Relaxed structures: MnAl5

Biaxial strain was applied to MnAl5 in the (0001) plane. Positive strain is tensile. The atoms and the rest of the lattice relaxed, so that the only stress is the imposed one.

MnAl5 (P-62m), relaxed in LDA (Quantum ESPRESSO):
{"group": "P-62m", "cell": {"a": 4.618, "c": 4.464}, "sites": [["Al", "2c", "1/3", "2/3", 0], ["Al", "3g", 0, 0.3153, 0.5], ["Mn", "1a", 0, 0, 0]]}

MnAl5 (P-62m), relaxed in vdW-DF3-opt1 (Quantum ESPRESSO):
{"group": "P-62m", "cell": {"a": 4.661, "c": 4.519}, "sites": [["Al", "2c", "1/3", "2/3", 0], ["Al", "3g", 0, 0.3155, 0.5], ["Mn", "1a", 0, 0, 0]]}

MnAl5 (P-62m), relaxed in SCAN (VASP):
{"group": "P-62m", "cell": {"a": 4.646, "c": 4.496}, "sites": [["Al", "2c", "1/3", "2/3", 0], ["Al", "3g", 0, 0.3162, 0.5], ["Mn", "1a", 0, 0, 0]]}

MnAl5 (P-62m), +0.5% biaxial strain in the (0001) plane, relaxed in r2SCAN (our DFT code):
{"group": "P-62m", "cell": {"a": 4.681, "c": 4.475}, "sites": [["Al", "2c", "1/3", "2/3", 0], ["Al", "3g", 0, 0.3154, 0.5], ["Mn", "1a", 0, 0, 0]]}

MnAl5 (P-62m), +0.5% biaxial strain in the (0001) plane, relaxed in PBEsol (our DFT code):
{"group": "P-62m", "cell": {"a": 4.685, "c": 4.49}, "sites": [["Al", "2c", "1/3", "2/3", 0], ["Al", "3g", 0, 0.3146, 0.5], ["Mn", "1a", 0, 0, 0]]}

MnAl5 (P-62m), +0.5% biaxial strain in the (0001) plane, relaxed in LDA (Quantum ESPRESSO):
{"group": "P-62m", "cell": {"a": 4.642, "c": 4.451}, "sites": [["Al", "2c", "1/3", "2/3", 0], ["Al", "3g", 0, 0.3144, 0.5], ["Mn", "1a", 0, 0, 0]]}

MnAl5 (P-62m), +0.5% biaxial strain in the (0001) plane, relaxed in vdW-DF3-opt1 (Quantum ESPRESSO):
{"group": "P-62m", "cell": {"a": 4.685, "c": 4.507}, "sites": [["Al", "2c", "1/3", "2/3", 0], ["Al", "3g", 0, 0.3147, 0.5], ["Mn", "1a", 0, 0, 0]]}

MnAl5 (P-62m), +0.5% biaxial strain in the (0001) plane, relaxed in SCAN (VASP):
{"group": "P-62m", "cell": {"a": 4.669, "c": 4.484}, "sites": [["Al", "2c", "1/3", "2/3", 0], ["Al", "3g", 0, 0.3154, 0.5], ["Mn", "1a", 0, 0, 0]]}

MnAl5 (P-62m), +1% biaxial strain in the (0001) plane, relaxed in r2SCAN (our DFT code):
{"group": "P-62m", "cell": {"a": 4.704, "c": 4.464}, "sites": [["Al", "2c", "1/3", "2/3", 0], ["Al", "3g", 0, 0.3146, 0.5], ["Mn", "1a", 0, 0, 0]]}

MnAl5 (P-62m), +1% biaxial strain in the (0001) plane, relaxed in PBEsol (our DFT code):
{"group": "P-62m", "cell": {"a": 4.708, "c": 4.479}, "sites": [["Al", "2c", "1/3", "2/3", 0], ["Al", "3g", 0, 0.3138, 0.5], ["Mn", "1a", 0, 0, 0]]}

MnAl5 (P-62m), +1% biaxial strain in the (0001) plane, relaxed in LDA (Quantum ESPRESSO):
{"group": "P-62m", "cell": {"a": 4.665, "c": 4.438}, "sites": [["Al", "2c", "1/3", "2/3", 0], ["Al", "3g", 0, 0.3136, 0.5], ["Mn", "1a", 0, 0, 0]]}

MnAl5 (P-62m), +1% biaxial strain in the (0001) plane, relaxed in vdW-DF3-opt1 (Quantum ESPRESSO):
{"group": "P-62m", "cell": {"a": 4.708, "c": 4.495}, "sites": [["Al", "2c", "1/3", "2/3", 0], ["Al", "3g", 0, 0.3138, 0.5], ["Mn", "1a", 0, 0, 0]]}

MnAl5 (P-62m), +1% biaxial strain in the (0001) plane, relaxed in SCAN (VASP):
{"group": "P-62m", "cell": {"a": 4.693, "c": 4.473}, "sites": [["Al", "2c", "1/3", "2/3", 0], ["Al", "3g", 0, 0.3146, 0.5], ["Mn", "1a", 0, 0, 0]]}

MnAl5 (P-62m), +1.5% biaxial strain in the (0001) plane, relaxed in r2SCAN (our DFT code):
{"group": "P-62m", "cell": {"a": 4.727, "c": 4.452}, "sites": [["Al", "2c", "1/3", "2/3", 0], ["Al", "3g", 0, 0.3138, 0.5], ["Mn", "1a", 0, 0, 0]]}

MnAl5 (P-62m), +1.5% biaxial strain in the (0001) plane, relaxed in PBEsol (our DFT code):
{"group": "P-62m", "cell": {"a": 4.732, "c": 4.466}, "sites": [["Al", "2c", "1/3", "2/3", 0], ["Al", "3g", 0, 0.313, 0.5], ["Mn", "1a", 0, 0, 0]]}

MnAl5 (P-62m), +1.5% biaxial strain in the (0001) plane, relaxed in LDA (Quantum ESPRESSO):
{"group": "P-62m", "cell": {"a": 4.688, "c": 4.421}, "sites": [["Al", "2c", "1/3", "2/3", 0], ["Al", "3g", 0, 0.3129, 0.5], ["Mn", "1a", 0, 0, 0]]}

MnAl5 (P-62m), +1.5% biaxial strain in the (0001) plane, relaxed in vdW-DF3-opt1 (Quantum ESPRESSO):
{"group": "P-62m", "cell": {"a": 4.731, "c": 4.482}, "sites": [["Al", "2c", "1/3", "2/3", 0], ["Al", "3g", 0, 0.313, 0.5], ["Mn", "1a", 0, 0, 0]]}

MnAl5 (P-62m), +1.5% biaxial strain in the (0001) plane, relaxed in SCAN (VASP):
{"group": "P-62m", "cell": {"a": 4.716, "c": 4.461}, "sites": [["Al", "2c", "1/3", "2/3", 0], ["Al", "3g", 0, 0.3138, 0.5], ["Mn", "1a", 0, 0, 0]]}

MnAl5 (P-62m), +1.5% biaxial strain in the (0001) plane, other dimensions held, relaxed in r2SCAN (our DFT code):
{"group": "P-62m", "cell": {"a": 4.727, "c": 4.486}, "sites": [["Al", "2c", "1/3", "2/3", 0], ["Al", "3g", 0, 0.3142, 0.5], ["Mn", "1a", 0, 0, 0]]}

MnAl5 (P-62m), +1.5% biaxial strain in the (0001) plane, other dimensions held, relaxed in PBEsol (our DFT code):
{"group": "P-62m", "cell": {"a": 4.732, "c": 4.502}, "sites": [["Al", "2c", "1/3", "2/3", 0], ["Al", "3g", 0, 0.3134, 0.5], ["Mn", "1a", 0, 0, 0]]}

MnAl5 (P-62m), +1.5% biaxial strain in the (0001) plane, other dimensions held, relaxed in LDA (Quantum ESPRESSO):
{"group": "P-62m", "cell": {"a": 4.688, "c": 4.464}, "sites": [["Al", "2c", "1/3", "2/3", 0], ["Al", "3g", 0, 0.3132, 0.5], ["Mn", "1a", 0, 0, 0]]}

MnAl5 (P-62m), +1.5% biaxial strain in the (0001) plane, other dimensions held, relaxed in vdW-DF3-opt1 (Quantum ESPRESSO):
{"group": "P-62m", "cell": {"a": 4.731, "c": 4.519}, "sites": [["Al", "2c", "1/3", "2/3", 0], ["Al", "3g", 0, 0.3134, 0.5], ["Mn", "1a", 0, 0, 0]]}

MnAl5 (P-62m), +1.5% biaxial strain in the (0001) plane, other dimensions held, relaxed in SCAN (VASP):
{"group": "P-62m", "cell": {"a": 4.716, "c": 4.495}, "sites": [["Al", "2c", "1/3", "2/3", 0], ["Al", "3g", 0, 0.3142, 0.5], ["Mn", "1a", 0, 0, 0]]}
